Relaxed structures: Pb7S5Se2

One point defect at a time was put into Pb7S5Se2: Se vacancy; Pb vacancy (site 2 of 4); Pb interstitial. The perfect cell has 28 atoms. Its lattice was held, and the atoms relaxed.

A neutral Se vacancy in Pb7S5Se2 (P-1), 28-atom cell, relaxed in r2SCAN:
27
Lattice="0 8.5336 0 -9.2958 -2.1334 -0.0006 -3.9134 -4.2668 9.6859" pbc="T T T"
S -0.052 2.165 0.027
Pb -2.928 2.203 0.673
Pb -2.943 6.317 0.683
S -5.934 2.136 1.44
S -5.828 6.398 1.421
Pb -8.746 -2.138 2.075
Pb -8.841 2.13 2.086
Se -2.453 0.003 2.721
Pb -5.43 -0.002 3.491
Pb -5.331 4.267 3.477
S -8.346 0 4.144
S -8.247 4.272 4.129
Pb -1.972 2.224 4.752
Pb -1.976 6.317 4.759
S -4.84 -2.16 5.518
S -4.867 2.15 5.549
Pb -7.783 -2.153 6.201
Pb -7.771 2.147 6.223
Se -10.761 -2.141 6.853
Se -10.756 2.139 6.944
Pb -4.429 0.003 7.624
Pb -4.448 4.261 7.65
S -7.373 0.004 8.271
S -7.371 -4.261 8.353
Pb -10.252 -4.241 9.078
Pb -10.276 -0.023 9.055
S -3.929 2.117 9.682

A neutral Se vacancy in Pb7S5Se2 (P-1), 28-atom cell, relaxed in PBEsol:
27
Lattice="0 8.4318 0 -9.1833 -2.108 -0.0007 -3.8659 -4.2159 9.5668" pbc="T T T"
S -0.045 2.135 0.027
S -0.016 6.311 0.003
Pb -2.922 2.17 0.659
Pb -2.909 6.249 0.663
S -5.857 2.113 1.433
S -5.754 6.321 1.399
Pb -8.639 -2.107 2.04
Pb -8.74 2.109 2.066
Se -2.424 0.003 2.687
Pb -5.257 4.216 3.434
Pb -5.364 -0.007 3.457
S -8.245 0 4.105
S -8.142 4.216 4.075
Pb -1.951 2.202 4.691
Pb -1.93 6.239 4.69
S -4.774 -2.133 5.458
S -4.798 2.119 5.48
Pb -7.676 -2.124 6.124
Pb -7.674 2.12 6.142
Se -10.634 -2.116 6.752
Se -10.618 2.115 6.866
Pb -4.382 0 7.529
Pb -4.397 4.214 7.557
S -7.294 0 8.162
S -7.281 -4.211 8.266
Pb -10.157 -0.022 8.945
Pb -10.153 -4.189 8.969

A neutral Pb vacancy (site 2 of 4) in Pb7S5Se2 (P-1), 28-atom cell, relaxed in r2SCAN:
27
Lattice="0 8.5336 0 -9.2958 -2.1334 -0.0006 -3.9134 -4.2668 9.6859" pbc="T T T"
Pb -2.875 2.123 0.584
Pb -2.952 6.429 0.622
S -5.723 6.43 1.336
S -5.903 2.106 1.409
Pb -8.765 2.126 2.061
Se -2.471 4.29 2.744
Se -2.493 -0.015 2.774
Pb -5.396 -0.051 3.456
Pb -5.463 4.284 3.523
S -8.368 0.109 4.248
S -8.319 4.16 4.252
Pb -11.178 -0.032 4.798
Pb -11.178 4.296 4.803
S -4.911 -2.206 5.471
S -4.944 2.223 5.475
Pb -7.78 2.119 6.135
Pb -7.778 -2.113 6.152
Se -10.731 -2.117 6.929
Se -10.81 2.122 6.976
Pb -4.424 0.009 7.694
Pb -4.432 4.227 7.684
S -7.395 -4.187 8.325
S -7.337 -0.077 8.324
Pb -10.286 -4.301 9.145
Pb -10.309 0.038 9.143
S -3.978 -2.024 9.599
S -3.878 2.031 9.568

A neutral Pb vacancy (site 2 of 4) in Pb7S5Se2 (P-1), 28-atom cell, relaxed in PBEsol:
27
Lattice="0 8.4318 0 -9.1833 -2.108 -0.0007 -3.8659 -4.2159 9.5668" pbc="T T T"
Pb -2.861 2.087 0.589
Pb -2.913 6.35 0.599
S -5.799 2.096 1.401
S -5.676 6.34 1.351
Pb -8.666 2.108 2.036
Se -2.435 -0.014 2.721
Se -2.435 4.228 2.702
Pb -5.334 -0.04 3.422
Pb -5.406 4.243 3.453
S -8.242 0.091 4.173
S -8.212 4.113 4.194
Pb -11.066 -0.032 4.739
Pb -11.065 -4.191 4.752
S -4.832 -2.163 5.431
S -4.841 2.182 5.418
Pb -7.692 -2.091 6.06
Pb -7.678 2.083 6.075
Se -10.606 -2.1 6.865
Se -10.654 2.101 6.884
Pb -4.387 0.02 7.579
Pb -4.389 4.194 7.596
S -7.302 -4.158 8.192
S -7.275 -0.068 8.207
Pb -10.183 -4.248 9.033
Pb -10.182 0.039 9.033
S -3.915 -2.004 9.481
S -3.854 2.02 9.477

A neutral Pb interstitial in Pb7S5Se2 (P-1), 28-atom cell, relaxed in r2SCAN:
29
Lattice="0 8.5336 0 -9.2958 -2.1334 -0.0006 -3.9134 -4.2668 9.6859" pbc="T T T"
S -0.273 2.324 0.014
S -0.154 6.038 0.089
Pb -2.986 2.081 0.562
Pb -2.98 6.28 0.592
S -5.979 2.169 1.284
S -5.803 6.231 1.437
Pb -8.835 2.063 2.049
Pb -8.712 -2.224 2.162
Se -2.41 -0.041 2.532
Se -2.521 4.172 2.757
Pb -5.459 4.202 3.274
Pb -5.363 -0.08 3.357
S -8.387 4.305 3.983
S -8.215 -0.188 4.146
Pb -1.968 2.031 4.734
Pb -1.964 6.388 4.69
S -4.755 -1.967 5.309
S -4.657 1.852 5.357
Pb -7.929 -2.189 6.09
Pb -7.82 1.911 6.066
Se -10.574 2.121 6.598
Pb -5.511 4.205 6.567
Se -10.745 -2.236 6.961
Pb -4.471 -0.074 7.554
S -7.443 -0.033 8.098
S -7.603 -4.386 8.5
Pb -12.666 2.052 8.609
Pb -10.165 -0.082 9.02
Pb -10.241 -4.256 9.071

A neutral Pb interstitial in Pb7S5Se2 (P-1), 28-atom cell, relaxed in PBEsol:
29
Lattice="0 8.4318 0 -9.1833 -2.108 -0.0007 -3.8659 -4.2159 9.5668" pbc="T T T"
S -0.244 2.329 0.054
S -0.103 5.954 0.108
Pb -2.974 2.064 0.531
Pb -2.93 6.196 0.564
S -5.89 2.132 1.283
S -5.74 6.17 1.368
Pb -8.698 2.027 2.096
Pb -8.612 -2.213 2.158
Se -2.385 -0.049 2.499
Se -2.484 4.121 2.69
Pb -5.381 4.158 3.234
Pb -5.319 -0.068 3.262
S -8.263 4.228 4.004
S -8.128 -0.178 4.085
Pb -1.946 6.316 4.629
Pb -1.92 1.995 4.67
S -4.715 -1.929 5.229
S -4.626 1.813 5.257
Pb -7.808 -2.152 6.046
Pb -7.721 1.932 6.011
Pb -5.404 4.151 6.459
Se -10.485 2.084 6.553
Se -10.632 -2.207 6.845
Pb -4.423 -0.064 7.457
S -7.342 -0.043 8.025
S -7.512 -4.345 8.318
Pb -12.544 2.047 8.552
Pb -10.078 -0.088 8.897
Pb -10.147 -4.221 8.958
